Relaxed structures: HgAlSCl

In HgAlSCl, one Hg atom in 9 was replaced by Ag or Tl. All runs used one cell of 36 atoms, in which the atoms and the lattice relaxed.

HgAlSCl (P3m1), relaxed in r2SCAN+D3(BJ):
{"group": "P3m1", "cell": {"a": 3.59, "c": 9.27}, "sites": [["Al", "1c", "2/3", "1/3", 0.4371], ["Cl", "1c", "2/3", "1/3", 0.6612], ["Hg", "1b", "1/3", "2/3", 0.987], ["S", "1a", 0, 0, 0.3319]]}

Tl substituting for Hg in HgAlSCl (P3m1), 1 in 9, relaxed in r2SCAN+D3(BJ):
{"group": "R3m", "cell": {"a": 10.752, "c": 27.574}, "sites": [["Al", "9b", 0.1103, 0.5551, 0.8868], ["Al", "9b", 0.1108, 0.2216, 0.5534], ["Al", "9b", 0.111, 0.222, 0.8863], ["Cl", "9b", 0.1089, 0.5545, 0.6288], ["Cl", "9b", 0.1109, 0.2218, 0.2956], ["Cl", "9b", 0.1109, 0.5555, 0.2955], ["Hg", "3a", 0, 0, 0.4036], ["Hg", "3a", 0, 0, 0.737], ["Hg", "18c", 0.0104, 0.3334, 0.4037], ["S", "9b", 0.2216, 0.1108, 0.1847], ["S", "9b", 0.2222, 0.4443, 0.5181], ["S", "9b", 0.2222, 0.4444, 0.1845], ["Tl", "3a", 0, 0, 0.0631]]}

Tl substituting for Hg in HgAlSCl (P3m1), 1 in 9, relaxed in rVV10:
{"group": "R3m", "cell": {"a": 10.868, "c": 27.554}, "sites": [["Al", "9b", 0.1103, 0.5551, 0.8869], ["Al", "9b", 0.1108, 0.2217, 0.5532], ["Al", "9b", 0.1109, 0.2219, 0.8861], ["Cl", "9b", 0.1091, 0.5546, 0.6295], ["Cl", "9b", 0.1108, 0.5554, 0.2962], ["Cl", "9b", 0.111, 0.2219, 0.2965], ["Hg", "3a", 0, 0, 0.4038], ["Hg", "3a", 0, 0, 0.7368], ["Hg", "18c", 0, 0.3387, 0.0703], ["S", "9b", 0.2213, 0.1106, 0.1842], ["S", "9b", 0.2221, 0.4442, 0.5174], ["S", "9b", 0.2222, 0.4443, 0.184], ["Tl", "3a", 0, 0, 0.0623]]}
